Relaxed structures: InAlPSb

A uniaxial stress strained InAlPSb along [11-20]. Positive strain is tensile. Indices refer to the conventional cell of the ordered crystal (R3m). The atoms and the rest of the lattice relaxed, so that the only stress is the imposed one.

InAlPSb (R3m), -1% uniaxial strain along [11-20], relaxed in PBE (VASP):
{"group": "Cm", "cell": {"a": 7.499, "b": 4.272, "c": 7.454, "beta": 109.84}, "sites": [["Al", "2a", 0.0068, 0.5, 0.5224], ["In", "2a", 0.4928, 0.5, 0.9796], ["P", "2a", 0.1209, 0.5, 0.8611], ["Sb", "2a", 0.1294, 0, 0.3869]]}

InAlPSb (R3m), +1% uniaxial strain along [11-20], relaxed in PBE (VASP):
{"group": "Cm", "cell": {"a": 7.449, "b": 4.358, "c": 7.406, "beta": 109.34}, "sites": [["Al", "2a", 0.008, 0.5, 0.5218], ["In", "2a", 0.4933, 0.5, 0.9787], ["P", "2a", 0.12, 0.5, 0.8617], ["Sb", "2a", 0.1288, 0, 0.3878]]}

InAlPSb (R3m), +2% uniaxial strain along [11-20], relaxed in PBE (VASP):
{"group": "Cm", "cell": {"a": 7.425, "b": 4.402, "c": 7.382, "beta": 109.08}, "sites": [["Al", "2a", 0.0085, 0.5, 0.5215], ["In", "2a", 0.4935, 0.5, 0.9783], ["P", "2a", 0.1196, 0.5, 0.862], ["Sb", "2a", 0.1285, 0, 0.3882]]}

InAlPSb (R3m), +2% uniaxial strain along [11-20], other dimensions held, relaxed in PBE (VASP):
{"group": "Cm", "cell": {"a": 7.474, "b": 4.402, "c": 7.429, "beta": 109.59}, "sites": [["Al", "2a", 0.0079, 0.5, 0.5216], ["In", "2a", 0.494, 0.5, 0.9783], ["P", "2a", 0.1201, 0.5, 0.8618], ["Sb", "2a", 0.128, 0, 0.3884]]}
